Relaxed structures: TiSSe

One point defect at a time was put into a sheet of TiSSe: Se vacancy; S-on-Se antisite. The perfect cell has 36 atoms. Its lattice was held, and the atoms relaxed.

A neutral S-on-Se antisite in a sheet of TiSSe, 36-atom cell, relaxed in PBEsol (GPAW):
36
Lattice="-10.2256 5.9038 0 0 -11.8075 0 0 0 15.9872" pbc="T T F"
Se -1.695 -10.826 6.499
Se -6.82 -7.862 6.499
Se -3.409 -7.872 6.497
Se -5.123 -4.922 6.499
Se -1.704 -4.92 6.501
Se -10.219 -1.975 6.499
Se -6.824 -1.975 6.499
Se -3.408 -1.968 6.497
Se -8.521 0.984 6.497
Se -5.113 0.984 6.501
Se -10.222 3.945 6.499
S -8.521 -4.92 6.685
Ti -5.113 -8.853 8.124
Ti -1.699 -8.859 8.125
Ti -10.202 -5.89 8.115
Ti -6.841 -5.89 8.115
Ti -3.411 -5.905 8.124
Ti -8.521 -2.98 8.115
Ti -5.118 -2.955 8.125
Ti -1.705 -2.949 8.124
Ti -10.223 -0.001 8.124
Ti -6.82 -0.001 8.124
Ti -3.406 -0.002 8.124
Ti -8.521 2.958 8.125
S -0.009 -9.834 9.489
S -5.121 -6.883 9.47
S -1.705 -6.887 9.471
S -6.808 -3.931 9.489
S -3.407 -3.935 9.471
S 0 -3.937 9.471
S -8.521 -0.993 9.47
S -5.112 -0.983 9.471
S -1.696 -0.979 9.47
S -6.817 1.967 9.471
S -3.41 1.969 9.471
S -8.521 4.909 9.489
